Relaxed structures from a DFT study of P on Ga's site in ZnInGaO4 (R3m)

They can include metastable forms and reference structures, such as a clean host or a free molecule. Learned potentials proposed many of the starting structures, and made any amorphous part.

A periodic cell (Ga8In9O36PZn9, charge +2), relaxed in r2SCAN:
63
Lattice="-4.966 -8.6013 0 4.966 -8.6013 0 -1.6553 -4.7785 8.5883" pbc="T T T"
Zn -0.014 -5.731 0.005
Zn 0.002 -0.006 0.003
O -3.311 -9.561 0.545
O 1.654 -6.693 0.54
O 0.041 -15.271 0.589
O -1.611 -12.403 0.586
O 0.001 -9.613 0.587
O 3.31 -9.61 0.591
O -1.703 -6.669 0.605
O -0.045 -3.798 0.606
O 1.651 -12.427 0.775
O -0.003 -17.202 2.503
Ga -0.032 -15.282 2.516
O -1.669 -14.344 2.497
O 1.659 -14.043 2.537
Ga -1.662 -12.457 2.522
O 0.253 -11.617 2.531
O 3.059 -11.619 2.537
O -3.306 -11.479 2.496
Ga -3.305 -9.561 2.51
Ga 0.024 -9.536 2.522
Ga 3.285 -9.536 2.517
O -1.644 -8.6 2.496
O 1.655 -8.586 2.498
Ga -1.619 -6.683 2.534
Ga 1.656 -6.69 2.518
O 0.017 -5.745 2.508
Ga 0.013 -3.859 2.534
P 1.656 -12.425 2.557
O 1.653 -12.426 4.292
O -1.657 -18.21 4.43
O 0.041 -15.266 4.429
O -1.614 -12.398 4.441
O -0.004 -9.609 4.44
O -3.309 -15.294 4.48
O -4.999 -12.401 4.452
O -3.3 -9.564 4.458
O -1.694 -6.675 4.451
In 0.007 -17.206 5.474
In -1.652 -14.332 5.525
In -3.308 -11.459 5.533
In -1.662 -8.608 5.533
In 1.652 -8.608 5.526
In 1.653 -14.349 5.563
In -0.016 -11.461 5.583
In 3.32 -11.462 5.563
In -0.002 -5.735 5.553
O -1.627 -16.265 6.58
O -3.303 -13.362 6.601
O 0.018 -13.376 6.594
O -4.966 -10.48 6.607
O -1.671 -10.504 6.626
O 1.66 -10.533 6.593
O -3.338 -7.663 6.608
O -0.012 -7.663 6.602
O -1.688 -4.76 6.598
Zn -1.645 -16.258 8.528
Zn -4.962 -10.499 8.544
Zn -3.324 -7.663 8.546
Zn -3.31 -13.378 8.585
Zn -0.002 -13.389 8.582
Zn 1.658 -10.513 8.582
Zn -0.005 -7.654 8.585

A periodic cell (Ga8In9O36PZn9), relaxed in r2SCAN:
63
Lattice="-4.966 -8.6013 0 4.966 -8.6013 0 -1.6553 -4.7785 8.5883" pbc="T T T"
Zn -0.047 -11.454 0.023
Zn -1.648 -8.615 0.028
Zn 1.645 -14.349 0.221
O -0.067 -15.329 0.499
O -1.662 -12.458 0.52
O -3.336 -9.562 0.533
O 3.282 -9.558 0.536
O 0.059 -9.547 0.527
O -1.595 -6.698 0.523
O 1.655 -6.656 0.508
O -0.003 -3.841 0.533
O 1.655 -12.267 0.988
O 1.645 -14.577 2.422
O -0.037 -17.257 2.504
Ga -0.008 -15.353 2.503
O -1.647 -14.359 2.509
Ga -1.692 -12.487 2.525
P 1.667 -11.592 2.542
O -3.309 -11.493 2.478
O -0.122 -11.498 2.519
O 3.427 -11.508 2.524
Ga -3.322 -9.571 2.519
Ga 0.089 -9.533 2.505
Ga 3.233 -9.541 2.519
O -1.628 -8.658 2.469
O 1.666 -8.454 2.517
Ga -1.659 -6.738 2.506
Ga 1.662 -6.631 2.519
O 0.004 -5.747 2.539
Ga 0.039 -3.873 2.536
O 1.66 -12.308 4.049
O -1.65 -18.161 4.493
O -3.294 -15.261 4.516
O -0.029 -15.318 4.485
O -4.937 -12.404 4.525
O -1.696 -12.441 4.494
O -3.319 -9.571 4.481
O 0.014 -9.533 4.457
O -1.634 -6.713 4.475
In 1.652 -14.362 5.407
In -0.024 -11.452 5.45
In -1.66 -8.602 5.547
In 1.66 -8.587 5.54
In 0.007 -17.211 5.566
In -1.65 -14.333 5.577
In -3.319 -11.459 5.631
In 3.361 -11.436 5.574
In 0.007 -5.731 5.559
O 0.086 -13.333 6.505
O 1.642 -10.567 6.517
O -1.738 -4.759 6.519
O -3.309 -13.386 6.647
O -1.635 -10.503 6.577
O -3.323 -7.64 6.629
O -0.003 -7.646 6.607
O -1.637 -16.259 6.658
O -4.964 -10.457 6.746
Zn 3.286 -13.4 8.533
Zn 0.028 -13.328 8.514
Zn -1.645 -10.508 8.539
Zn 1.644 -10.525 8.503
Zn -0.005 -7.658 8.579
Zn -3.271 -7.628 8.585

A periodic cell (Ga24In25O100PZn25, charge +2), relaxed in r2SCAN:
175
Lattice="-8.2766 -4.7785 8.5883 0 9.557 8.5883 -8.2766 4.7785 -8.5883" pbc="T T T"
Ga -9.93 3.823 -6.066
Ga -6.622 3.823 -6.066
O -8.276 4.778 -6.063
Ga -8.276 6.688 -6.066
O -9.939 3.819 -4.109
O -6.616 3.819 -4.108
O -8.277 6.697 -4.108
In -8.278 4.778 -3.08
In -13.247 1.908 -3.038
In -9.936 1.91 -3.042
In -6.62 1.91 -3.042
In -3.307 1.908 -3.038
In -11.589 4.776 -3.042
In -4.965 4.776 -3.042
In -9.932 7.648 -3.042
In -6.623 7.648 -3.042
In -8.277 10.517 -3.038
O -11.582 2.87 -1.962
O -8.278 2.885 -1.969
O -4.973 2.87 -1.962
O -9.917 5.724 -1.97
O -6.639 5.725 -1.969
O -8.277 8.594 -1.962
Zn -11.59 2.866 -0.001
Zn -8.277 2.884 -0.036
Zn -4.964 2.865 -0.001
Zn -9.918 5.725 -0.037
Zn -6.64 5.722 -0.035
Zn -3.314 5.733 -0.007
Zn -8.278 8.603 -0.001
Zn -4.969 8.598 -0.007
O -13.238 1.914 0.554
O -9.89 1.943 0.603
O -6.664 1.942 0.604
O -3.315 1.913 0.554
O -11.538 4.799 0.603
O -5.016 4.799 0.603
O -9.926 7.591 0.603
O -6.629 7.591 0.603
O -8.277 10.506 0.554
O -8.278 4.777 0.767
Ga -11.589 -0.958 2.523
Ga -8.276 -0.958 2.521
Ga -4.963 -0.958 2.524
O -13.245 -0.005 2.511
O -9.93 0.011 2.503
O -6.622 0.011 2.504
O -3.308 -0.005 2.512
Ga -13.269 1.895 2.524
Ga -9.976 1.914 2.53
Ga -6.576 1.913 2.531
Ga -3.283 1.895 2.524
O -4.938 2.85 2.511
O -14.902 2.866 2.511
O -11.614 2.851 2.511
O -1.65 2.866 2.512
O -8.275 3.168 2.534
Ga -11.606 4.738 2.531
Ga -4.945 4.737 2.531
Ga -14.9 4.776 2.523
Ga -1.652 4.776 2.524
O -9.671 5.582 2.534
O -6.883 5.58 2.534
O -13.23 5.728 2.503
O -3.321 5.728 2.503
Ga -13.244 7.646 2.521
Ga -3.309 7.646 2.521
Ga -9.908 7.681 2.531
Ga -6.646 7.681 2.53
O -11.577 8.593 2.503
O -8.277 8.631 2.511
O -4.976 8.593 2.503
Ga -11.587 10.515 2.523
Ga -8.277 10.542 2.524
Ga -4.966 10.515 2.523
O -9.933 11.471 2.51
O -6.619 11.471 2.511
P -8.277 4.777 2.561
O -8.277 4.777 4.293
O -9.896 1.935 4.441
O -6.659 1.934 4.442
O -11.55 4.799 4.442
O -5.005 4.798 4.441
O -9.932 7.6 4.441
O -6.624 7.6 4.44
O -11.587 -0.954 4.476
O -8.277 -0.953 4.468
O -4.968 -0.954 4.476
O -13.245 1.91 4.482
O -3.311 1.91 4.483
O -14.896 4.778 4.476
O -1.659 4.779 4.477
O -13.241 7.643 4.468
O -3.315 7.643 4.468
O -11.587 10.51 4.475
O -8.278 10.514 4.482
O -4.968 10.51 4.476
In -8.279 -2.87 5.542
In -9.929 -0.011 5.545
In -6.626 -0.011 5.545
In -11.59 2.866 5.54
In -4.966 2.866 5.541
In -13.252 5.742 5.545
In -3.304 5.742 5.545
In -14.901 8.602 5.542
In -11.6 8.604 5.545
In -8.278 8.602 5.539
In -4.956 8.603 5.544
In -1.655 8.603 5.542
In -8.276 2.856 5.565
In -9.943 5.739 5.568
In -6.613 5.737 5.565
O -9.933 -1.913 6.606
O -6.623 -1.914 6.606
O -11.578 0.964 6.605
O -8.278 0.952 6.604
O -4.976 0.963 6.606
O -13.232 3.827 6.605
O -9.913 3.833 6.579
O -6.641 3.833 6.58
O -3.323 3.827 6.606
O -14.9 6.691 6.606
O -11.592 6.692 6.604
O -8.277 6.666 6.578
O -4.965 6.691 6.603
O -1.655 6.691 6.606
O -9.931 9.543 6.605
O -6.624 9.542 6.604
O -13.245 9.557 6.606
O -3.311 9.557 6.606
Zn -9.929 -1.916 8.573
Zn -6.625 -1.916 8.573
Zn -8.277 0.946 8.583
Zn -4.963 0.955 8.582
Zn -9.931 3.823 8.578
Zn -6.623 3.823 8.579
Zn -3.309 3.819 8.582
Zn -14.9 6.694 8.573
Zn -11.597 6.694 8.584
Zn -8.277 6.687 8.578
Zn -4.958 6.694 8.583
Zn -1.654 6.694 8.573
Zn -13.248 9.556 8.573
Zn -9.931 9.559 8.581
Zn -6.623 9.558 8.581
Zn -3.306 9.555 8.573
O -8.277 -2.87 9.144
O -9.943 -0.003 9.142
O -6.611 -0.003 9.142
O -11.591 2.865 9.135
O -8.277 2.864 9.128
O -4.964 2.865 9.135
O -13.251 5.725 9.142
O -9.935 5.735 9.127
O -6.619 5.735 9.128
O -3.303 5.725 9.141
O -14.901 8.602 9.144
O -11.584 8.612 9.142
O -8.277 8.604 9.134
O -4.97 8.611 9.142
O -1.653 8.602 9.144
O -8.276 0.953 11.085
Ga -8.276 2.867 11.108
O -9.933 3.821 11.08
O -6.619 3.821 11.081
Ga -9.932 5.734 11.108
Ga -6.621 5.734 11.108
O -11.589 6.69 11.083
O -8.276 6.691 11.08
O -4.964 6.69 11.085
O -8.278 2.866 13.057
O -9.934 5.734 13.056
O -6.622 5.735 13.057
O -8.278 4.778 15.19
Zn -8.277 4.778 17.158

A periodic cell (Ga8In9O36PZn9, charge +2), relaxed in HSE06:
63
Lattice="-4.966 -8.6013 0 4.966 -8.6013 0 -1.6553 -4.7785 8.5883" pbc="T T T"
O -3.314 -9.558 0.55
O 1.654 -6.692 0.54
O 0.034 -15.272 0.602
O -1.615 -12.408 0.597
O 0.004 -9.604 0.597
O 3.309 -9.6 0.602
O -1.695 -6.671 0.612
O -0.039 -3.802 0.612
O 1.655 -12.427 0.773
O -0.003 -17.203 2.511
Ga -0.041 -15.286 2.523
O -1.675 -14.349 2.508
O 1.658 -14.037 2.534
Ga -1.665 -12.465 2.528
O 0.261 -11.621 2.533
O 3.052 -11.623 2.535
O -3.304 -11.481 2.505
Ga -3.305 -9.562 2.513
Ga 0.029 -9.53 2.527
Ga 3.283 -9.527 2.523
O -1.643 -8.603 2.504
O 1.655 -8.58 2.509
Ga -1.612 -6.687 2.534
Ga 1.656 -6.692 2.52
O 0.022 -5.749 2.514
Ga 0.018 -3.865 2.534
P 1.656 -12.427 2.555
O 1.654 -12.427 4.289
O -1.656 -18.201 4.432
O 0.035 -15.273 4.432
O -4.995 -12.405 4.447
O -1.621 -12.405 4.441
O -0.002 -9.6 4.44
O -1.688 -6.677 4.447
O -3.31 -15.294 4.486
O -3.305 -9.563 4.463
In 0.006 -17.208 5.49
In -1.655 -14.334 5.528
In 1.654 -14.346 5.547
In -3.309 -11.461 5.532
In 3.317 -11.464 5.547
In -1.663 -8.608 5.532
In 1.652 -8.605 5.528
In -0.012 -11.463 5.56
In -0.001 -5.736 5.551
O -1.631 -16.263 6.581
O -3.307 -13.362 6.591
O 0.018 -13.375 6.576
O -4.97 -10.492 6.603
O -1.665 -10.508 6.605
O 1.659 -10.532 6.576
O -3.332 -7.654 6.603
O -0.014 -7.661 6.592
O -1.686 -4.762 6.582
Zn -1.646 -16.255 8.542
Zn -3.314 -13.379 8.585
Zn -0.001 -13.384 8.573
Zn -4.964 -10.503 8.555
Zn -1.666 -10.509 8.581
Zn 1.656 -10.514 8.573
Zn -3.321 -7.657 8.555
Zn -0.005 -7.647 8.585
Zn -1.655 -4.781 8.586

A periodic cell (Ga8In9O36PZn9, charge +1, net moment 1 μB), relaxed in HSE06:
63
Lattice="-4.966 -8.6013 0 4.966 -8.6013 0 -1.6553 -4.7785 8.5883" pbc="T T T"
Zn 0 -0.003 -0.001
O 1.654 -6.692 0.542
O 0.036 -15.272 0.599
O -1.615 -12.408 0.593
O -3.313 -9.558 0.551
O 0.003 -9.604 0.594
O 3.309 -9.603 0.6
O -1.695 -6.67 0.608
O -0.04 -3.803 0.608
O 1.653 -12.426 0.772
O -0.005 -17.201 2.51
Ga -0.04 -15.285 2.523
O -1.674 -14.346 2.503
O 1.659 -14.035 2.528
Ga -1.664 -12.461 2.528
O 0.26 -11.62 2.527
O 3.05 -11.624 2.529
O -3.307 -11.481 2.5
Ga -3.306 -9.561 2.515
Ga 0.026 -9.533 2.528
Ga 3.284 -9.529 2.523
O -1.644 -8.601 2.501
O 1.654 -8.582 2.503
Ga -1.615 -6.687 2.535
Ga 1.655 -6.691 2.522
O 0.019 -5.747 2.508
Ga 0.016 -3.862 2.535
P 1.655 -12.426 2.554
O 1.653 -12.425 4.284
O -1.656 -18.203 4.433
O 0.036 -15.271 4.433
O -4.996 -12.404 4.449
O -1.621 -12.404 4.444
O -0.002 -9.6 4.444
O -1.689 -6.677 4.45
O -3.31 -15.294 4.483
O -3.304 -9.564 4.465
In 0.005 -17.208 5.487
In -1.654 -14.334 5.533
In -3.309 -11.464 5.535
In -1.661 -8.607 5.535
In 1.654 -8.606 5.532
In 1.654 -14.343 5.553
In -0.009 -11.465 5.566
In 3.315 -11.467 5.553
In -0.001 -5.735 5.556
O -1.628 -16.264 6.582
O -3.304 -13.364 6.595
O 0.02 -13.375 6.58
O -4.97 -10.491 6.603
O -1.664 -10.509 6.606
O 1.66 -10.535 6.58
O -3.333 -7.655 6.603
O -0.012 -7.661 6.595
O -1.686 -4.762 6.589
Zn -1.648 -16.253 8.537
Zn -3.314 -13.379 8.586
Zn -0.001 -13.385 8.574
Zn -4.963 -10.504 8.551
Zn -1.667 -10.509 8.581
Zn 1.657 -10.513 8.574
Zn -3.32 -7.657 8.551
Zn -0.005 -7.648 8.585

A periodic cell (Ga8In9O36PZn9), relaxed in HSE06:
63
Lattice="-4.966 -8.6013 0 4.966 -8.6013 0 -1.6553 -4.7785 8.5883" pbc="T T T"
Zn -0.054 -11.448 0.038
Zn -1.648 -8.617 0.019
Zn -1.598 -2.848 0.012
Zn -3.311 -5.803 0.227
O -0.078 -15.327 0.496
O -1.672 -12.459 0.518
O -3.339 -9.55 0.542
O 3.276 -9.557 0.534
O 0.056 -9.541 0.526
O -1.575 -6.704 0.526
O 1.66 -6.662 0.506
O 0.008 -3.844 0.537
O 1.66 -12.285 1.03
O 1.648 -14.638 2.401
O -0.048 -17.257 2.504
Ga -0.012 -15.36 2.51
O -1.645 -14.351 2.518
Ga -1.693 -12.475 2.523
P 1.668 -11.585 2.541
O -3.312 -11.486 2.49
O -0.143 -11.466 2.501
O 3.445 -11.48 2.522
Ga -3.325 -9.562 2.527
Ga 0.088 -9.53 2.506
Ga 3.228 -9.54 2.525
O -1.625 -8.658 2.479
O 1.665 -8.45 2.522
Ga -1.65 -6.749 2.513
Ga 1.666 -6.626 2.517
O 0.008 -5.743 2.549
Ga 0.04 -3.868 2.538
O 1.648 -12.315 4.003
O -1.654 -18.156 4.506
O -3.293 -15.26 4.524
O -0.027 -15.318 4.498
O -4.944 -12.404 4.533
O -1.692 -12.437 4.496
O -3.323 -9.56 4.488
O 0.019 -9.529 4.464
O -1.637 -6.708 4.488
In 1.651 -14.386 5.44
In -0.025 -11.448 5.436
In -1.653 -8.604 5.541
In 1.661 -8.583 5.538
In 0.009 -5.73 5.549
In -0.001 -17.213 5.575
In -1.653 -14.332 5.568
In -3.314 -11.457 5.613
In 3.367 -11.428 5.575
O 0.086 -13.331 6.488
O 1.64 -10.572 6.501
O -1.74 -4.757 6.506
O -3.311 -13.381 6.633
O -1.633 -10.502 6.563
O -3.322 -7.65 6.631
O -0.004 -7.642 6.598
O -1.639 -16.257 6.66
O -4.96 -10.468 6.731
Zn 3.273 -13.396 8.534
Zn 0.022 -13.335 8.51
Zn -1.633 -10.509 8.533
Zn 1.638 -10.525 8.496
Zn -0.005 -7.646 8.574

A periodic cell (Ga8In9O36PZn9, charge +2), relaxed in DD-RSH-CAM:
63
Lattice="-4.966 -8.6013 0 4.966 -8.6013 0 -1.6553 -4.7785 8.5883" pbc="T T T"
Zn -1.662 -8.602 0.004
Zn 1.651 -2.865 0.005
Zn 0.001 -0.003 0.002
O 0.031 -15.273 0.616
O -1.617 -12.412 0.609
O -3.315 -9.557 0.565
O 0.006 -9.599 0.609
O 3.308 -9.597 0.616
O -1.691 -6.67 0.623
O 1.655 -6.692 0.551
O -0.037 -3.806 0.624
O 1.655 -12.427 0.788
O -0.004 -17.202 2.511
Ga -0.05 -15.288 2.53
O -1.678 -14.352 2.509
O 1.657 -14.024 2.529
Ga -1.671 -12.473 2.532
O 0.272 -11.629 2.527
O 3.041 -11.627 2.53
O -3.304 -11.481 2.506
Ga -3.307 -9.561 2.522
Ga 0.033 -9.522 2.531
Ga 3.281 -9.518 2.53
O -1.643 -8.603 2.505
O 1.656 -8.576 2.509
Ga -1.603 -6.689 2.537
Ga 1.656 -6.692 2.526
O 0.026 -5.752 2.514
Ga 0.024 -3.872 2.539
P 1.658 -12.426 2.552
O 1.655 -12.428 4.272
O -1.655 -18.197 4.433
O 0.032 -15.275 4.433
O -4.995 -12.406 4.444
O -1.622 -12.408 4.438
O -0.001 -9.597 4.436
O -1.689 -6.677 4.443
O -3.309 -15.295 4.489
O -3.307 -9.561 4.469
In 0.006 -17.207 5.492
In -1.656 -14.334 5.523
In 1.654 -14.348 5.533
In -3.31 -11.462 5.524
In -0.013 -11.462 5.542
In 3.317 -11.464 5.533
In -1.662 -8.607 5.524
In 1.65 -8.605 5.523
In -0.002 -5.737 5.542
O -1.633 -16.262 6.577
O -3.309 -13.362 6.581
O 0.02 -13.372 6.557
O -4.971 -10.495 6.597
O -1.664 -10.509 6.59
O 1.658 -10.536 6.558
O -3.33 -7.652 6.598
O -0.015 -7.659 6.583
O -1.688 -4.761 6.566
Zn -1.65 -16.253 8.555
Zn 0.002 -13.382 8.573
Zn -4.965 -10.509 8.566
Zn -1.662 -10.511 8.581
Zn 1.656 -10.517 8.573
Zn -3.316 -7.652 8.567

A periodic cell (Ga8In9O36PZn9), relaxed in DD-RSH-CAM:
63
Lattice="-4.966 -8.6013 0 4.966 -8.6013 0 -1.6553 -4.7785 8.5883" pbc="T T T"
Zn -0.061 -11.438 0.043
Zn -1.644 -8.615 0.02
Zn -1.594 -2.841 0.022
Zn -3.312 -5.827 0.247
O -0.085 -15.329 0.507
O -1.671 -12.454 0.528
O 3.273 -9.554 0.54
O 0.058 -9.537 0.534
O -1.571 -6.707 0.537
O 1.659 -6.654 0.512
O 0.007 -3.839 0.547
O -3.337 -9.547 0.551
O 1.658 -12.283 1.053
O 1.648 -14.695 2.399
O -0.054 -17.263 2.504
Ga -0.02 -15.371 2.516
O -1.648 -14.346 2.519
Ga -1.687 -12.468 2.526
P 1.666 -11.591 2.539
O -3.312 -11.485 2.49
O -0.136 -11.459 2.494
O 3.435 -11.475 2.517
Ga -3.324 -9.56 2.529
Ga 0.095 -9.529 2.509
Ga 3.22 -9.537 2.527
O -1.619 -8.663 2.48
O 1.665 -8.438 2.519
Ga -1.643 -6.76 2.518
Ga 1.664 -6.62 2.518
O 0.008 -5.738 2.546
Ga 0.033 -3.861 2.54
O 1.646 -12.304 3.982
O -1.657 -18.154 4.506
O -3.293 -15.258 4.523
O -0.027 -15.322 4.501
O -4.945 -12.403 4.529
O -1.686 -12.433 4.493
O -3.321 -9.557 4.487
O 0.023 -9.53 4.465
O -1.635 -6.711 4.49
In 1.652 -14.401 5.448
In -0.026 -11.444 5.438
In -1.648 -8.605 5.536
In 1.661 -8.58 5.534
In 0.01 -5.73 5.542
In -0.003 -17.215 5.572
In -1.653 -14.331 5.556
In -3.312 -11.457 5.6
In 3.37 -11.426 5.57
O 0.088 -13.331 6.473
O 1.643 -10.572 6.491
O -1.741 -4.756 6.492
O -3.309 -13.378 6.619
O -1.636 -10.501 6.555
O -3.321 -7.658 6.625
O -0.002 -7.641 6.591
O -1.639 -16.254 6.651
O -4.959 -10.473 6.714
Zn 3.272 -13.394 8.542
Zn 0.021 -13.329 8.516
Zn -1.636 -10.505 8.538
Zn 1.638 -10.52 8.503
Zn -0.005 -7.644 8.582

A periodic cell (Ga8In9O36PZn9, charge +1, net moment 1 μB), relaxed in DD-RSH-CAM:
63
Lattice="-4.966 -8.6013 0 4.966 -8.6013 0 -1.6553 -4.7785 8.5883" pbc="T T T"
Zn -4.965 -8.605 0.004
Zn -1.661 -8.601 0.004
Zn 1.651 -2.866 0.003
O 0.033 -15.272 0.612
O -1.618 -12.411 0.605
O -3.314 -9.558 0.565
O 0.005 -9.6 0.606
O 3.308 -9.6 0.613
O -1.691 -6.669 0.619
O 1.654 -6.692 0.552
O -0.038 -3.806 0.618
O 1.654 -12.426 0.786
O -0.007 -17.2 2.512
Ga -0.045 -15.286 2.528
O -1.676 -14.348 2.505
O 1.658 -14.024 2.523
Ga -1.667 -12.466 2.531
O 0.269 -11.626 2.524
O 3.04 -11.629 2.523
O -3.307 -11.482 2.503
Ga -3.308 -9.561 2.522
Ga 0.029 -9.528 2.532
Ga 3.282 -9.524 2.528
O -1.643 -8.601 2.503
O 1.654 -8.579 2.505
Ga -1.61 -6.687 2.537
Ga 1.656 -6.692 2.526
O 0.022 -5.749 2.508
Ga 0.018 -3.866 2.537
P 1.656 -12.426 2.55
O 1.654 -12.425 4.265
O -1.655 -18.2 4.432
O 0.034 -15.274 4.432
O -4.994 -12.405 4.445
O -1.624 -12.407 4.441
O -0.001 -9.597 4.441
O -1.687 -6.678 4.446
O -3.309 -15.294 4.483
O -3.307 -9.562 4.469
In 0.004 -17.207 5.493
In -1.653 -14.335 5.531
In 1.654 -14.339 5.539
In -3.31 -11.464 5.532
In 3.313 -11.469 5.54
In -1.661 -8.607 5.532
In 1.654 -8.606 5.531
In -0.006 -11.467 5.55
In -0.001 -5.735 5.55
O -1.631 -16.262 6.579
O -3.306 -13.364 6.585
O 0.022 -13.373 6.564
O -4.973 -10.497 6.595
O -1.659 -10.512 6.59
O 1.659 -10.538 6.564
O -0.012 -7.66 6.584
O -3.33 -7.649 6.595
O -1.686 -4.763 6.574
Zn -1.653 -16.251 8.55
Zn 0 -13.384 8.575
Zn -4.964 -10.51 8.56
Zn -1.664 -10.51 8.58
Zn 1.657 -10.515 8.575
Zn -3.314 -7.653 8.56
